Relaxed structures from a DFT study of Ta on Si's site in SiC (F-43m)

They can include metastable forms and reference structures, such as a clean host or a free molecule. Learned potentials proposed many of the starting structures, and made any amorphous part.

A periodic cell (C36Si35Ta, charge +1), relaxed in r2SCAN:
72
Lattice="0 -4.3567 8.7134 8.7134 0 4.3567 -4.3567 8.7134 0" pbc="T T T"
C -1.088 3.27 1.089
C 1.171 1.165 1.167
Si 2.215 -0.01 2.212
Si -0.008 2.212 2.209
Si -2.177 4.356 2.186
Si 2.178 4.356 2.178
Si 0.002 6.527 2.178
C 1.093 -1.089 3.271
C -1.09 1.094 3.264
C 3.284 1.093 3.284
C 1.093 3.281 3.281
C -1.088 5.445 3.268
C 3.264 5.445 3.268
C 1.087 7.623 3.269
Si 2.148 6.505 4.348
Si 0.004 0.011 4.351
Si 4.362 0.001 4.366
Si -2.18 2.181 4.356
Si 2.182 2.184 4.362
Si 6.503 2.214 4.369
Si 0.001 4.357 4.357
Si 4.349 4.364 4.361
Si -2.17 6.536 4.358
C 3.27 -1.089 5.447
C 1.092 1.09 5.442
C -1.08 3.259 5.43
C 3.268 3.272 5.448
C -3.269 5.445 5.442
C 5.446 1.093 5.451
C 1.078 5.438 5.453
C 5.448 5.443 5.45
C 3.199 7.55 5.52
Si 4.356 -2.177 6.534
Si 0.012 -2.143 6.499
Si 2.184 0.007 6.53
Si 0.006 2.175 6.531
Si 4.351 2.184 6.54
Si -2.152 4.365 6.502
Si 2.177 4.353 6.538
Si 6.507 0.012 6.565
Si 4.369 6.503 6.571
C 1.095 -1.09 7.619
C 5.43 -1.095 7.631
C -1.074 1.074 7.62
C 3.267 1.089 7.624
C -3.195 3.191 7.554
C 1.086 3.265 7.623
C 5.445 3.266 7.626
C -1.093 5.444 7.618
C 3.264 5.431 7.641
Ta 0.001 -4.35 8.713
Si 6.53 -2.179 8.712
Si 2.213 -2.147 8.701
Si 0.01 -0.005 8.713
Si 4.353 0.002 8.711
Si -2.145 2.144 8.726
Si 2.174 2.174 8.708
Si 4.357 4.347 8.718
Si -0.005 4.354 8.704
C 5.427 -3.266 9.789
C 3.28 -1.075 9.805
C 7.621 -1.073 9.784
C 1.091 1.085 9.802
C 5.449 1.081 9.789
C -1.086 3.264 9.803
C 3.265 3.261 9.804
Si 4.357 -2.173 10.893
Si 6.535 0.003 10.889
Si 4.345 2.145 10.863
Si 2.144 4.345 10.859
C 7.547 -3.19 11.902
C 5.433 -1.071 11.98

A periodic cell (C36Si35Ta, charge -1), relaxed in r2SCAN:
72
Lattice="0 -4.3567 8.7134 8.7134 0 4.3567 -4.3567 8.7134 0" pbc="T T T"
C -1.091 3.265 1.09
C 1.2 1.181 1.182
Si 2.219 -0.011 2.214
Si -0.005 2.209 2.209
Si -2.182 4.354 2.189
Si 2.18 4.359 2.18
Si -0.002 6.527 2.182
C 1.092 -1.09 3.268
C -1.09 1.091 3.26
C 3.284 1.095 3.289
C 1.093 3.283 3.278
C -1.092 5.443 3.268
C 3.259 5.449 3.271
C 1.073 7.62 3.268
Si 0 0.007 4.35
Si 2.147 6.525 4.349
Si 4.359 0.001 4.368
Si 2.182 2.187 4.359
Si 6.5 2.2 4.363
Si -0.001 4.358 4.354
Si 4.348 4.369 4.357
Si -2.176 6.534 4.357
C 3.266 -1.092 5.45
C 1.091 1.09 5.438
C -1.082 3.26 5.428
C 3.266 3.275 5.448
C -3.272 5.443 5.444
C 1.079 5.436 5.448
C 5.436 1.095 5.452
C 5.447 5.444 5.452
C 3.178 7.57 5.502
Si 0.004 -2.162 6.52
Si 4.361 -2.178 6.537
Si 2.177 0.006 6.533
Si 6.507 0.011 6.549
Si 0.003 2.173 6.533
Si 4.347 2.183 6.542
Si -2.152 4.369 6.511
Si 2.175 4.357 6.539
Si 4.362 6.518 6.557
C -3.163 3.168 7.542
C 1.094 -1.093 7.619
C 5.433 -1.089 7.633
C -1.068 1.068 7.621
C 3.263 1.089 7.624
C 1.087 3.262 7.62
C 5.442 3.264 7.628
C -1.085 5.445 7.618
C 3.264 5.436 7.635
Si 2.213 -2.151 8.697
Si 6.529 -2.178 8.708
Si 0.01 -0.008 8.711
Si 4.355 0.007 8.707
Si -2.141 2.14 8.722
Si 2.17 2.172 8.708
Si 6.535 2.179 8.71
Ta -4.294 4.365 8.706
Si -0.002 4.356 8.697
Si 4.351 4.352 8.715
C 5.431 -3.266 9.783
C 3.282 -1.07 9.805
C 7.622 -1.08 9.789
C 1.087 1.083 9.805
C 5.45 1.082 9.788
C -1.079 3.263 9.802
C 3.26 3.262 9.807
Si 4.36 -2.174 10.896
Si 6.537 0.004 10.892
Si 4.346 2.148 10.869
Si 2.14 4.348 10.878
C 7.521 -3.212 11.919
C 5.437 -1.065 11.98

A periodic cell (C36Si35Ta, charge -1, atomic moments summing to 0.6 μB), relaxed in r2SCAN:
72
Lattice="0 -4.3567 8.7134 8.7134 0 4.3567 -4.3567 8.7134 0" pbc="T T T"
C -1.09 3.274 1.09
C 1.178 1.181 1.164
Si 2.206 0.002 2.2
Si 0.008 2.212 2.19
Si -2.18 4.357 2.185
Si 0.002 6.535 2.179
C 1.098 -1.088 3.272
C -1.084 1.097 3.257
C 3.285 1.094 3.288
C 1.097 3.28 3.282
C -1.088 5.445 3.268
C 3.26 5.449 3.272
C 1.079 7.624 3.27
Si 0.003 0.01 4.349
Si 4.365 0.006 4.37
Si -2.177 2.179 4.352
Si 2.183 2.186 4.363
Si 6.515 2.21 4.358
Si 0.003 4.353 4.354
Si 4.35 4.367 4.361
Si -2.173 6.538 4.361
Si 2.138 6.516 4.355
C 3.272 -1.088 5.448
C 1.093 1.09 5.439
C -1.077 3.259 5.422
C -3.269 5.448 5.447
C 5.445 1.1 5.452
C 3.267 3.276 5.451
C 1.074 5.43 5.451
C 5.447 5.445 5.452
C 3.16 7.537 5.538
Si 0 -2.151 6.522
Si 4.358 -2.176 6.535
Si 2.18 0.006 6.53
Si 0.004 2.174 6.529
Si 4.354 2.188 6.54
Si -2.147 4.363 6.503
Si 2.173 4.354 6.54
Si 6.501 0.01 6.559
Si 4.367 6.515 6.569
C -3.153 3.158 7.518
C 1.097 -1.085 7.617
C 5.426 -1.091 7.635
C -1.07 1.067 7.621
C 3.265 1.093 7.625
C 1.083 3.261 7.622
C 5.444 3.268 7.631
C -1.092 5.448 7.62
C 3.265 5.431 7.641
Si 6.527 -2.176 8.712
Si 2.195 -2.15 8.71
Si 0.012 -0.009 8.713
Si 4.353 0.001 8.712
Si -2.141 2.147 8.722
Si 2.17 2.177 8.713
Si -0.005 4.358 8.704
Si 4.356 4.352 8.724
C 5.428 -3.264 9.785
C 3.282 -1.074 9.805
C 7.622 -1.078 9.78
C 1.089 1.084 9.804
C 5.449 1.077 9.782
C -1.081 3.264 9.802
C 3.26 3.263 9.808
Si 4.358 -2.17 10.893
Si 2.178 -0.001 10.89
Si 6.535 0 10.887
Si 4.349 2.144 10.858
Si 2.145 4.359 10.876
C 7.538 -3.181 11.916
C 5.429 -1.066 11.98
Ta 4.383 4.287 13.062

A periodic cell (C36Si35Ta, atomic moments summing to 0.3 μB), relaxed in r2SCAN:
72
Lattice="0 -4.3567 8.7134 8.7134 0 4.3567 -4.3567 8.7134 0" pbc="T T T"
C -1.091 3.265 1.091
C 1.184 1.175 1.179
Si 2.216 -0.008 2.217
Si -0.003 2.211 2.213
Si -2.185 4.353 2.189
Si 2.179 4.359 2.184
Si -0.003 6.525 2.184
C 1.09 -1.093 3.268
C -1.09 1.09 3.259
C 3.286 1.094 3.287
C 1.094 3.282 3.283
C -1.094 5.44 3.269
C 3.259 5.45 3.273
C 1.077 7.619 3.27
Si -0.001 0.006 4.348
Si 4.359 0 4.368
Si 2.182 2.183 4.36
Si 6.498 2.206 4.362
Si -0.004 4.354 4.356
Si 4.345 4.364 4.359
Si -2.179 6.53 4.356
Si 2.143 6.514 4.355
C 3.264 -1.094 5.446
C 1.091 1.087 5.437
C -1.084 3.256 5.429
C -3.273 5.44 5.446
C 5.441 1.091 5.453
C 3.266 3.27 5.452
C 1.073 5.432 5.452
C 5.443 5.443 5.452
C 3.18 7.553 5.522
Si 0.003 -2.156 6.513
Si 4.353 -2.18 6.537
Si 2.179 0.004 6.531
Si 0.004 2.17 6.531
Si 4.349 2.18 6.543
Si -2.154 4.361 6.51
Si 2.17 4.351 6.541
Si 6.501 0.005 6.563
Si 4.358 6.502 6.572
C -3.176 3.169 7.546
C 1.094 -1.093 7.619
C 5.424 -1.097 7.635
C -1.07 1.066 7.62
C 3.262 1.087 7.624
C 1.081 3.26 7.625
C 5.441 3.262 7.63
C -1.094 5.442 7.62
C 3.257 5.426 7.644
Si 2.207 -2.153 8.702
Si 6.525 -2.18 8.712
Si 0.009 -0.008 8.712
Si 4.352 0.002 8.71
Si -2.144 2.135 8.719
Si 2.17 2.171 8.708
Si 6.533 2.174 8.709
Si 4.351 4.346 8.72
Ta -4.32 4.352 8.708
Si -0.008 4.354 8.701
C 5.424 -3.268 9.787
C 3.276 -1.072 9.804
C 7.622 -1.079 9.786
C 1.087 1.083 9.806
C 5.447 1.079 9.787
C -1.088 3.259 9.804
C 3.256 3.26 9.811
Si 4.356 -2.171 10.895
Si 6.536 0.003 10.889
Si 4.346 2.143 10.866
Si 2.138 4.351 10.874
C 7.531 -3.2 11.911
C 5.434 -1.066 11.98

A periodic cell (C72Si71Ta, charge +1), relaxed in r2SCAN:
144
Lattice="-8.7134 -6.535 6.535 -8.7134 -6.535 -6.535 8.7134 -6.535 6.535" pbc="T T T"
Si -8.706 -8.749 -4.32
Si -6.5 -6.543 -4.321
C -7.623 -7.626 -3.263
C -5.431 -5.444 -3.253
Si -8.712 -10.901 -2.167
Si -10.891 -8.713 -2.171
Si -6.531 -8.719 -2.169
Si -8.713 -6.535 -2.171
Si -4.349 -6.538 -2.17
C -11.98 -9.802 -1.09
C -7.623 -9.805 -1.085
C -3.281 -9.787 -1.091
C -9.8 -7.624 -1.088
C -5.449 -7.621 -1.087
C -3.265 -5.448 -1.087
Si -10.893 -10.893 -0.001
Si -6.534 -10.893 0.002
Si -2.212 -10.855 0.009
Si -8.714 -8.717 0.001
Si -4.363 -8.704 0.003
Si -6.538 -6.535 0
Si -2.175 -6.534 -0.001
Si -4.364 -4.365 -0.004
Si 0.001 -4.364 0
Si -2.214 -2.214 -0.009
Ta 0 -0.001 0
C -11.981 -11.983 1.088
C -7.624 -11.985 1.086
C -3.27 -11.978 1.092
C -9.803 -9.807 1.087
C -5.446 -9.801 1.089
C -1.09 -9.796 1.091
C -7.626 -7.625 1.088
C -3.264 -7.62 1.086
C 1.087 -7.622 1.09
C -5.45 -5.448 1.087
C -1.088 -5.446 1.09
C -3.283 -3.283 1.091
C 1.09 -3.272 1.092
C 1.166 -11.904 1.165
C -1.167 -1.166 1.166
Si -4.361 -15.247 2.178
Si -10.892 -13.072 2.176
Si -6.533 -13.068 2.176
Si -2.213 -13.06 2.215
Si -13.065 -10.893 2.177
Si -8.715 -10.903 2.169
Si -4.362 -10.885 2.184
Si -0.008 -10.854 2.214
Si -10.896 -8.72 2.17
Si -6.536 -8.714 2.173
Si -2.183 -8.704 2.184
Si 2.178 -8.706 2.178
Si -8.714 -6.536 2.171
Si -4.35 -6.531 2.169
Si 0 -6.534 2.181
Si -2.179 -4.362 2.18
Si 2.182 -4.365 2.185
C -11.98 -14.16 3.268
C -7.623 -14.157 3.263
C -3.282 -14.161 3.283
C -9.802 -11.985 3.265
C -5.446 -11.98 3.268
C -1.089 -11.978 3.272
C -11.98 -9.805 3.266
C -7.622 -9.819 3.252
C -3.267 -9.8 3.269
C 1.091 -9.786 3.283
C -9.804 -7.627 3.263
C -5.431 -7.626 3.252
C -1.091 -7.62 3.27
C 3.266 -7.624 3.267
C -3.268 -5.445 3.267
C 1.089 -5.448 3.271
C -1.091 -3.283 3.284
C 3.267 -3.269 3.27
Si -6.53 -15.24 4.35
Si -8.721 -8.751 4.32
Si 4.351 -8.719 4.35
Si -6.5 -6.526 4.32
Si -10.891 -15.242 4.356
Si -8.712 -13.07 4.354
Si -4.364 -13.067 4.366
Si -10.895 -10.901 4.35
Si -6.535 -10.898 4.356
Si -2.182 -10.885 4.365
Si 2.178 -10.89 4.362
Si -4.353 -8.713 4.357
Si -0.002 -8.702 4.366
Si -2.18 -6.533 4.359
Si 2.179 -6.535 4.359
Si 4.352 -4.357 4.358
Si -4.351 -4.349 4.351
C -7.623 -16.333 5.442
C -9.8 -14.158 5.445
C -5.449 -14.157 5.448
C -7.625 -11.982 5.446
C -3.264 -11.983 5.449
C 1.088 -11.98 5.446
C -9.804 -9.807 5.444
C -5.431 -9.818 5.445
C -1.09 -9.798 5.448
C 3.267 -9.802 5.445
C -7.547 -7.701 5.369
C -3.269 -7.623 5.447
C 1.089 -7.62 5.449
C 5.442 -7.626 5.443
C -5.443 -5.444 5.443
C -1.09 -5.449 5.45
C 3.269 -5.447 5.447
Si -6.5 -17.39 6.525
Si -8.713 -15.24 6.534
Si -4.349 -15.24 6.531
Si -6.537 -13.07 6.535
Si -2.176 -13.07 6.535
Si -4.35 -10.901 6.54
Si -0.001 -10.889 6.534
Si -6.501 -8.75 6.545
Si -2.18 -8.711 6.536
Si 2.179 -8.71 6.533
Si -4.352 -6.535 6.535
Si 0 -6.535 6.535
Si 4.353 -6.534 6.535
C -5.431 -16.322 7.626
C -3.265 -14.157 7.622
C -5.449 -11.983 7.623
C -1.087 -11.98 7.623
C -3.267 -9.802 7.624
C 1.089 -9.799 7.62
C -5.443 -7.626 7.626
C -1.089 -7.621 7.62
C 3.269 -7.623 7.622
Si -4.364 -13.074 8.705
Si -2.179 -10.891 8.707
Si 2.181 -10.885 8.704
Si -4.352 -8.719 8.72
Si 0.002 -8.704 8.703
C -3.282 -11.979 9.788
C 1.09 -11.979 9.797
C -1.091 -9.787 9.786
C 3.267 -9.801 9.8
Si -2.213 -13.079 10.856
Si 0.008 -10.856 10.855
C -1.166 -11.905 11.905

A periodic cell (C36Si35Ta, charge +1), relaxed in HSE06:
72
Lattice="0 -4.3567 8.7134 8.7134 0 4.3567 -4.3567 8.7134 0" pbc="T T T"
C -1.087 3.269 1.09
C 1.168 1.163 1.164
Si 2.219 -0.005 2.213
Si -0.002 2.216 2.212
Si -2.178 4.357 2.186
Si 2.178 4.359 2.178
Si 0.001 6.528 2.179
C 1.093 -1.087 3.267
C -1.087 1.093 3.261
C 3.287 1.095 3.284
C 1.099 3.282 3.283
C -1.089 5.445 3.269
C 3.263 5.449 3.271
C 1.089 7.623 3.269
Si 0.004 0.01 4.351
Si 4.363 0.002 4.366
Si 2.185 2.183 4.364
Si 6.501 2.218 4.364
Si -0.001 4.354 4.356
Si 4.349 4.363 4.362
Si -2.172 6.536 4.357
Si 2.143 6.504 4.354
C 3.27 -1.09 5.445
C 1.094 1.089 5.441
C 5.449 1.094 5.449
C -1.079 3.256 5.43
C -3.267 5.444 5.444
C 3.268 3.273 5.451
C 1.076 5.432 5.454
C 5.446 5.446 5.451
C 3.199 7.554 5.519
Si 4.355 -2.178 6.533
Si 0.008 -2.143 6.497
Si 2.183 0.004 6.529
Si 0.006 2.171 6.531
Si 4.353 2.184 6.539
Si -2.149 4.36 6.5
Si 2.175 4.351 6.542
Si 6.503 0.01 6.568
Si 4.365 6.502 6.574
C 1.096 -1.093 7.619
C 5.428 -1.096 7.632
C -1.074 1.071 7.621
C 3.266 1.09 7.621
C -3.197 3.193 7.556
C 1.083 3.262 7.624
C 5.445 3.268 7.627
C -1.095 5.443 7.618
C 3.263 5.429 7.642
Ta 0.002 -4.35 8.714
Si 6.53 -2.179 8.712
Si 2.216 -2.145 8.705
Si 0.01 -0.007 8.712
Si 4.354 0.004 8.709
Si -2.144 2.141 8.722
Si 2.173 2.173 8.708
Si 6.534 2.179 8.71
Si 4.355 4.348 8.72
Si -0.006 4.354 8.704
C 5.426 -3.265 9.788
C 3.28 -1.071 9.805
C 7.622 -1.074 9.782
C 1.088 1.086 9.802
C 5.45 1.081 9.788
C -1.089 3.264 9.802
C 3.262 3.26 9.806
Si 4.357 -2.17 10.892
Si 6.537 0.002 10.886
Si 4.347 2.143 10.86
Si 2.142 4.35 10.857
C 7.551 -3.193 11.907
C 5.432 -1.068 11.978

A periodic cell (C36Si35Ta, net moment 1 μB), relaxed in HSE06:
72
Lattice="0 -4.3567 8.7134 8.7134 0 4.3567 -4.3567 8.7134 0" pbc="T T T"
C -1.093 3.264 1.092
C 1.178 1.171 1.174
Si 2.215 -0.009 2.216
Si -0.007 2.207 2.212
Si -2.18 4.355 2.191
Si 2.173 4.354 2.179
Si -0.004 6.528 2.182
C 1.091 -1.09 3.273
C -1.094 1.092 3.267
C 3.281 1.093 3.288
C 1.09 3.279 3.283
C -1.09 5.443 3.271
C 3.258 5.439 3.271
C 1.077 7.619 3.269
Si -0.002 0.008 4.352
Si 4.358 -0.002 4.365
Si 2.178 2.181 4.363
Si 6.502 2.2 4.362
Si -0.003 4.355 4.358
Si 4.349 4.363 4.36
Si -2.174 6.535 4.358
Si 2.148 6.517 4.35
C 1.087 1.089 5.444
C -1.084 3.258 5.432
C 3.263 3.272 5.449
C -3.273 5.445 5.442
C 1.078 5.434 5.449
C 3.267 -1.091 5.453
C 5.436 1.092 5.452
C 5.445 5.441 5.454
C 3.187 7.564 5.511
Si 0.002 -2.157 6.516
Si 4.359 -2.18 6.538
Si 2.175 0.002 6.537
Si -0.002 2.17 6.538
Si 4.347 2.182 6.543
Si -2.156 4.367 6.509
Si 2.174 4.354 6.543
Si 6.505 0.009 6.557
Si 4.363 6.512 6.566
C -3.18 3.175 7.547
C 1.091 -1.094 7.623
C 5.43 -1.091 7.634
C -1.077 1.065 7.623
C 3.261 1.088 7.624
C 1.084 3.26 7.62
C 5.439 3.265 7.628
C -1.089 5.442 7.62
C 3.266 5.432 7.636
Si 2.207 -2.155 8.701
Si 6.527 -2.183 8.708
Si 0.005 -0.011 8.711
Si 4.349 0 8.709
Si -2.146 2.138 8.721
Si 2.167 2.17 8.71
Si 6.528 2.18 8.713
Ta -4.32 4.36 8.709
Si -0.003 4.353 8.699
Si 4.35 4.35 8.718
C 5.43 -3.272 9.786
C 3.278 -1.076 9.807
C 7.619 -1.08 9.785
C 1.082 1.081 9.804
C 5.445 1.075 9.789
C -1.088 3.263 9.801
C 3.262 3.256 9.805
Si 4.357 -2.181 10.893
Si 6.532 -0.004 10.893
Si 4.344 2.14 10.869
Si 2.143 4.345 10.873
C 7.536 -3.209 11.914
C 5.43 -1.076 11.982

A periodic cell (C36Si35Ta, charge -1), relaxed in HSE06:
72
Lattice="0 -4.3567 8.7134 8.7134 0 4.3567 -4.3567 8.7134 0" pbc="T T T"
C -1.091 3.265 1.09
C 1.2 1.181 1.182
Si 2.219 -0.011 2.214
Si -0.005 2.209 2.209
Si -2.182 4.354 2.189
Si 2.18 4.359 2.18
Si -0.002 6.527 2.182
C 1.092 -1.09 3.268
C -1.09 1.091 3.26
C 3.284 1.095 3.289
C 1.093 3.283 3.278
C -1.092 5.443 3.268
C 3.259 5.449 3.271
C 1.073 7.62 3.268
Si 0 0.007 4.35
Si 2.147 6.525 4.349
Si 4.359 0.001 4.368
Si 2.182 2.187 4.359
Si 6.5 2.2 4.363
Si -0.001 4.358 4.354
Si 4.348 4.369 4.357
Si -2.176 6.534 4.357
C 3.266 -1.092 5.45
C 1.091 1.09 5.438
C -1.082 3.26 5.428
C 3.266 3.275 5.448
C -3.272 5.443 5.444
C 1.079 5.436 5.448
C 5.436 1.095 5.452
C 5.447 5.444 5.452
C 3.178 7.57 5.502
Si 0.004 -2.162 6.52
Si 4.361 -2.178 6.537
Si 2.177 0.006 6.533
Si 6.507 0.011 6.549
Si 0.003 2.173 6.533
Si 4.347 2.183 6.542
Si -2.152 4.369 6.511
Si 2.175 4.357 6.539
Si 4.362 6.518 6.557
C -3.163 3.168 7.542
C 1.094 -1.093 7.619
C 5.433 -1.089 7.633
C -1.068 1.068 7.621
C 3.263 1.089 7.624
C 1.087 3.262 7.62
C 5.442 3.264 7.628
C -1.085 5.445 7.618
C 3.264 5.436 7.635
Si 2.213 -2.151 8.697
Si 6.529 -2.178 8.708
Si 0.01 -0.008 8.711
Si 4.355 0.007 8.707
Si -2.141 2.14 8.722
Si 2.17 2.172 8.708
Si 6.535 2.179 8.71
Ta -4.294 4.365 8.706
Si -0.002 4.356 8.697
Si 4.351 4.352 8.715
C 5.431 -3.266 9.783
C 3.282 -1.07 9.805
C 7.622 -1.08 9.789
C 1.087 1.083 9.805
C 5.45 1.082 9.788
C -1.079 3.263 9.802
C 3.26 3.262 9.807
Si 4.36 -2.174 10.896
Si 6.537 0.004 10.892
Si 4.346 2.148 10.869
Si 2.14 4.348 10.878
C 7.521 -3.212 11.919
C 5.437 -1.065 11.98

A periodic cell (C36Si35Ta, charge +1), relaxed in DD-RSH-CAM:
72
Lattice="0 -4.3567 8.7134 8.7134 0 4.3567 -4.3567 8.7134 0" pbc="T T T"
C -1.087 3.269 1.09
C 1.17 1.165 1.166
Si 2.219 -0.005 2.214
Si -0.002 2.216 2.213
Si -2.178 4.357 2.186
Si 2.178 4.36 2.178
Si 0.001 6.528 2.179
C 1.093 -1.087 3.267
C -1.087 1.094 3.26
C 3.288 1.096 3.284
C 1.099 3.283 3.283
C -1.089 5.445 3.269
C 3.263 5.449 3.271
C 1.089 7.623 3.268
Si 0.004 0.01 4.351
Si 4.364 0.002 4.366
Si 2.185 2.183 4.364
Si 6.501 2.219 4.364
Si -0.001 4.354 4.356
Si 4.349 4.364 4.362
Si -2.172 6.536 4.357
Si 2.143 6.503 4.354
C 3.27 -1.09 5.445
C 1.094 1.089 5.441
C 5.449 1.094 5.449
C -1.079 3.255 5.429
C -3.267 5.444 5.444
C 3.268 3.273 5.451
C 1.075 5.432 5.454
C 5.446 5.446 5.451
C 3.198 7.552 5.521
Si 4.355 -2.178 6.532
Si 0.008 -2.142 6.497
Si 2.184 0.004 6.529
Si 0.006 2.171 6.531
Si 4.353 2.184 6.539
Si -2.148 4.36 6.499
Si 2.175 4.351 6.542
Si 6.502 0.01 6.569
Si 4.366 6.502 6.575
C 1.096 -1.094 7.619
C 5.427 -1.097 7.632
C -1.073 1.071 7.62
C 3.266 1.09 7.621
C -3.196 3.191 7.554
C 1.083 3.262 7.624
C 5.445 3.268 7.627
C -1.095 5.443 7.618
C 3.263 5.429 7.642
Ta 0.002 -4.35 8.714
Si 6.53 -2.179 8.712
Si 2.217 -2.145 8.705
Si 0.01 -0.007 8.712
Si 4.354 0.004 8.709
Si -2.144 2.141 8.722
Si 2.173 2.173 8.708
Si 6.534 2.179 8.709
Si 4.355 4.348 8.72
Si -0.006 4.354 8.704
C 5.425 -3.265 9.787
C 3.281 -1.07 9.805
C 7.621 -1.074 9.781
C 1.088 1.086 9.802
C 5.45 1.08 9.787
C -1.089 3.264 9.802
C 3.262 3.26 9.806
Si 4.357 -2.17 10.892
Si 6.537 0.003 10.886
Si 4.347 2.143 10.86
Si 2.142 4.35 10.857
C 7.549 -3.191 11.905
C 5.431 -1.067 11.978

A periodic cell (C36Si35Ta, net moment 1 μB), relaxed in DD-RSH-CAM:
72
Lattice="0 -4.3567 8.7134 8.7134 0 4.3567 -4.3567 8.7134 0" pbc="T T T"
C -1.093 3.264 1.092
C 1.179 1.171 1.174
Si 2.215 -0.009 2.216
Si -0.007 2.207 2.213
Si -2.18 4.355 2.191
Si 2.173 4.355 2.18
Si -0.003 6.528 2.182
C 1.091 -1.089 3.272
C -1.094 1.091 3.267
C 3.281 1.093 3.289
C 1.091 3.279 3.284
C -1.09 5.443 3.271
C 3.258 5.439 3.271
C 1.077 7.62 3.27
Si 2.147 6.514 4.349
Si -0.001 0.008 4.352
Si 4.357 -0.002 4.366
Si 2.178 2.181 4.364
Si 6.501 2.201 4.363
Si -0.003 4.355 4.357
Si 4.349 4.363 4.36
Si -2.174 6.535 4.357
C 1.087 1.088 5.445
C -1.084 3.257 5.431
C 3.263 3.271 5.449
C -3.273 5.445 5.442
C 1.077 5.433 5.45
C 3.267 -1.091 5.453
C 5.436 1.091 5.452
C 5.445 5.441 5.453
C 3.185 7.562 5.511
Si 0.002 -2.156 6.514
Si 2.175 0.002 6.537
Si -0.001 2.17 6.538
Si 4.347 2.182 6.543
Si -2.155 4.366 6.508
Si 2.174 4.354 6.543
Si 0.002 6.533 6.538
Si 6.505 0.009 6.558
Si 4.363 6.511 6.566
C -3.181 3.176 7.548
C 1.091 -1.095 7.624
C 5.43 -1.092 7.634
C -1.077 1.065 7.623
C 3.262 1.088 7.624
C 1.085 3.26 7.621
C 5.44 3.265 7.627
C -1.089 5.441 7.62
C 3.266 5.432 7.636
Si 2.208 -2.154 8.702
Si 6.527 -2.184 8.708
Si 0.005 -0.01 8.711
Si 4.35 0.001 8.708
Si -2.145 2.138 8.721
Si 2.167 2.17 8.71
Si 6.528 2.179 8.712
Ta -4.327 4.362 8.71
Si -0.003 4.353 8.699
Si 4.351 4.35 8.718
C 5.43 -3.271 9.786
C 3.279 -1.075 9.807
C 7.618 -1.08 9.785
C 1.083 1.082 9.804
C 5.446 1.075 9.789
C -1.088 3.264 9.801
C 3.263 3.256 9.805
Si 4.356 -2.181 10.894
Si 6.532 -0.003 10.893
Si 4.344 2.14 10.869
Si 2.143 4.344 10.871
C 7.535 -3.207 11.912
C 5.43 -1.076 11.982

A periodic cell (C36Si35Ta, charge -1), relaxed in DD-RSH-CAM:
72
Lattice="0 -4.3567 8.7134 8.7134 0 4.3567 -4.3567 8.7134 0" pbc="T T T"
C -1.091 3.265 1.09
C 1.2 1.181 1.182
Si 2.219 -0.011 2.214
Si -0.005 2.209 2.209
Si -2.182 4.354 2.189
Si 2.18 4.359 2.18
Si -0.002 6.527 2.182
C 1.092 -1.09 3.268
C -1.09 1.091 3.26
C 3.284 1.095 3.289
C 1.093 3.283 3.278
C -1.092 5.443 3.268
C 3.259 5.449 3.271
C 1.073 7.62 3.268
Si 0 0.007 4.35
Si 2.147 6.525 4.349
Si 4.359 0.001 4.368
Si 2.182 2.187 4.359
Si 6.5 2.2 4.363
Si -0.001 4.358 4.354
Si 4.348 4.369 4.357
Si -2.176 6.534 4.357
C 3.266 -1.092 5.45
C 1.091 1.09 5.438
C -1.082 3.26 5.428
C 3.266 3.275 5.448
C -3.272 5.443 5.444
C 1.079 5.436 5.448
C 5.436 1.095 5.452
C 5.447 5.444 5.452
C 3.178 7.57 5.502
Si 0.004 -2.162 6.52
Si 4.361 -2.178 6.537
Si 2.177 0.006 6.533
Si 6.507 0.011 6.549
Si 0.003 2.173 6.533
Si 4.347 2.183 6.542
Si -2.152 4.369 6.511
Si 2.175 4.357 6.539
Si 4.362 6.518 6.557
C -3.163 3.168 7.542
C 1.094 -1.093 7.619
C 5.433 -1.089 7.633
C -1.068 1.068 7.621
C 3.263 1.089 7.624
C 1.087 3.262 7.62
C 5.442 3.264 7.628
C -1.085 5.445 7.618
C 3.264 5.436 7.635
Si 2.213 -2.151 8.697
Si 6.529 -2.178 8.708
Si 0.01 -0.008 8.711
Si 4.355 0.007 8.707
Si -2.141 2.14 8.722
Si 2.17 2.172 8.708
Si 6.535 2.179 8.71
Ta -4.294 4.365 8.706
Si -0.002 4.356 8.697
Si 4.351 4.352 8.715
C 5.431 -3.266 9.783
C 3.282 -1.07 9.805
C 7.622 -1.08 9.789
C 1.087 1.083 9.805
C 5.45 1.082 9.788
C -1.079 3.263 9.802
C 3.26 3.262 9.807
Si 4.36 -2.174 10.896
Si 6.537 0.004 10.892
Si 4.346 2.148 10.869
Si 2.14 4.348 10.878
C 7.521 -3.212 11.919
C 5.437 -1.065 11.98
